Relaxed structures: Zr2TaC3

Films of Zr2TaC3 with (001) faces were cut to different thicknesses. Each has the bulk's composition, and bare surfaces. The in-plane lattice was held at the bulk's, and all atoms relaxed.

The (001) surface of Zr2TaC3 (I4/mmm), 6.9 Å film, relaxed in PBEsol (VASP):
6
Lattice="3.2463 0 0 0 3.2463 0 0 0 17.5574" pbc="T T F"
C 1.623 1.623 6.538
Zr 0 0 6.588
C 0 0 8.779
Ta 1.623 1.623 8.779
Zr 0 0 10.97
C 1.623 1.623 11.019

The (001) surface of Zr2TaC3 (I4/mmm), 13.8 Å film, relaxed in PBEsol (VASP):
12
Lattice="3.2463 0 0 0 3.2463 0 0 0 24.4327" pbc="T T F"
Zr 0 0 6.593
C 1.623 1.623 6.568
C 0 0 8.768
Ta 1.623 1.623 8.82
C 1.623 1.623 11
Zr 0 0 11.067
C 0 0 13.433
Zr 1.623 1.623 13.365
Ta 0 0 15.613
C 1.623 1.623 15.665
Zr 1.623 1.623 17.84
C 0 0 17.864

The (001) surface of Zr2TaC3 (I4/mmm), 20.6 Å film, relaxed in PBEsol (VASP):
18
Lattice="3.2463 0 0 0 3.2463 0 0 0 31.3079" pbc="T T F"
Zr 0 0 6.591
C 1.623 1.623 6.558
C 0 0 8.768
Ta 1.623 1.623 8.809
C 1.623 1.623 11.011
Zr 0 0 11.058
C 0 0 13.439
Zr 1.623 1.623 13.369
Ta 0 0 15.654
C 1.623 1.623 15.654
C 0 0 17.868
Zr 1.623 1.623 17.939
Zr 0 0 20.25
C 1.623 1.623 20.297
C 0 0 22.54
Ta 1.623 1.623 22.499
Zr 0 0 24.717
C 1.623 1.623 24.75
